Relaxed structures: BaPdIn

Films of BaPdIn with (010) faces were cut to different thicknesses. Each has the bulk's composition, and bare surfaces. Indices refer to the conventional cell of the ordered crystal (C2/m). The in-plane lattice was held at the bulk's, and all atoms relaxed.

BaPdIn (C2/m), relaxed in PBEsol:
{"group": "C2/m", "cell": {"a": 12.398, "b": 4.724, "c": 5.817, "beta": 101.37}, "sites": [["Ba", "4i", 0.1203, 0, 0.3201], ["In", "4i", 0.0951, 0.5, 0.818], ["Pd", "4i", 0.2044, 0, 0.8735]]}

The (010) surface of BaPdIn (C2/m), 4.7 Å film, relaxed in r2SCAN:
12
Lattice="5.9763 0.0821 0 -2.3896 12.4132 0 0 0 15.3665" pbc="T T F"
In 5.358 1.397 6.244
In -1.771 11.098 6.244
Ba 3.186 4.584 6.409
Ba 0.4 7.911 6.409
Pd 0.264 3.854 6.81
Pd 3.323 8.641 6.81
Pd 4.518 2.434 8.557
Pd -0.931 10.061 8.557
Ba 1.595 1.705 8.957
Ba 1.992 10.79 8.957
In -0.576 4.891 9.122
In 4.163 7.604 9.122

The (010) surface of BaPdIn (C2/m), 4.7 Å film, relaxed in PBEsol:
12
Lattice="5.8163 0.0117 0 -2.4682 12.1495 0 0 0 15.3665" pbc="T T F"
In 5.197 1.324 6.177
In -1.849 10.837 6.177
Ba 3.054 4.505 6.452
Ba 0.294 7.656 6.452
Pd 0.205 3.826 6.831
Pd 3.143 8.336 6.831
Pd 4.377 2.261 8.536
Pd -1.029 9.9 8.536
Ba 1.528 1.582 8.914
Ba 1.82 10.58 8.914
In -0.615 4.763 9.189
In 3.963 7.398 9.189

The (010) surface of BaPdIn (C2/m), 7.1 Å film, relaxed in r2SCAN:
18
Lattice="5.9763 0.0821 0 -2.3896 12.4132 0 0 0 17.733" pbc="T T F"
Ba 3.225 4.602 6.353
Ba 0.362 7.894 6.353
In 5.095 1.331 6.549
In -1.509 11.164 6.549
Pd 0.182 3.762 6.726
Pd 3.405 8.733 6.726
Ba 1.737 1.647 8.866
Pd 4.679 2.703 8.866
In 0.113 5.309 8.866
In 3.474 7.186 8.866
Pd -1.092 9.792 8.866
Ba 1.85 10.848 8.866
Pd 0.182 3.762 11.007
Pd 3.405 8.733 11.007
In 5.095 1.331 11.184
In -1.509 11.164 11.184
Ba 3.225 4.602 11.38
Ba 0.362 7.894 11.38

The (010) surface of BaPdIn (C2/m), 7.1 Å film, relaxed in PBEsol:
18
Lattice="5.8163 0.0117 0 -2.4682 12.1495 0 0 0 17.733" pbc="T T F"
Ba 3.085 4.474 6.32
Ba 0.263 7.687 6.32
In 4.906 1.227 6.578
In -1.557 10.934 6.578
Pd 0.139 3.723 6.707
Pd 3.209 8.438 6.707
Ba 1.669 1.61 8.866
Pd 4.529 2.65 8.866
In 0.094 5.238 8.866
In 3.254 6.923 8.866
Pd -1.181 9.512 8.866
Ba 1.679 10.551 8.866
Pd 0.139 3.723 11.026
Pd 3.209 8.438 11.026
In 4.906 1.227 11.155
In -1.557 10.934 11.155
Ba 3.085 4.474 11.413
Ba 0.263 7.687 11.413

The (010) surface of BaPdIn (C2/m), 9.5 Å film, relaxed in r2SCAN:
24
Lattice="5.9763 0.0821 0 -2.3896 12.4132 0 0 0 20.0995" pbc="T T F"
Ba 3.249 4.691 6.435
Ba 0.338 7.804 6.435
In 5.068 1.349 6.523
In -1.481 11.146 6.523
Pd 0.204 3.735 6.704
Pd 3.382 8.761 6.704
Ba 1.695 1.6 8.832
Ba 1.892 10.896 8.832
Pd 4.712 2.647 8.892
In 0.055 5.135 8.933
In 3.531 7.36 8.933
Pd -1.125 9.848 8.892
In 4.726 1.154 11.166
Pd 0.07 3.642 11.207
Pd 3.517 8.854 11.207
In -1.139 11.342 11.166
Ba 3.087 4.689 11.267
Ba 0.5 7.806 11.267
Pd 4.577 2.554 13.395
Pd -0.99 9.941 13.395
In -0.286 4.94 13.577
In 3.873 7.556 13.577
Ba 1.533 1.598 13.665
Ba 2.054 10.898 13.665

The (010) surface of BaPdIn (C2/m), 9.5 Å film, relaxed in PBEsol:
24
Lattice="5.8163 0.0117 0 -2.4682 12.1495 0 0 0 20.0995" pbc="T T F"
Ba 3.105 4.572 6.444
Ba 0.243 7.59 6.444
In 4.883 1.242 6.506
In -1.535 10.919 6.506
Pd 0.154 3.697 6.717
Pd 3.194 8.464 6.717
Ba 1.627 1.558 8.806
Ba 1.721 10.603 8.806
Pd 4.556 2.543 8.882
Pd -1.208 9.618 8.882
In 0.034 5.063 8.971
In 3.314 7.098 8.971
In 4.548 1.023 11.129
In -1.2 11.138 11.129
Pd 0.026 3.544 11.218
Pd 3.322 8.617 11.218
Ba 2.955 4.528 11.294
Ba 0.393 7.633 11.294
Pd 4.429 2.389 13.382
Pd -1.08 9.772 13.382
In -0.301 4.845 13.594
In 3.649 7.316 13.594
Ba 1.477 1.515 13.655
Ba 1.871 10.646 13.655
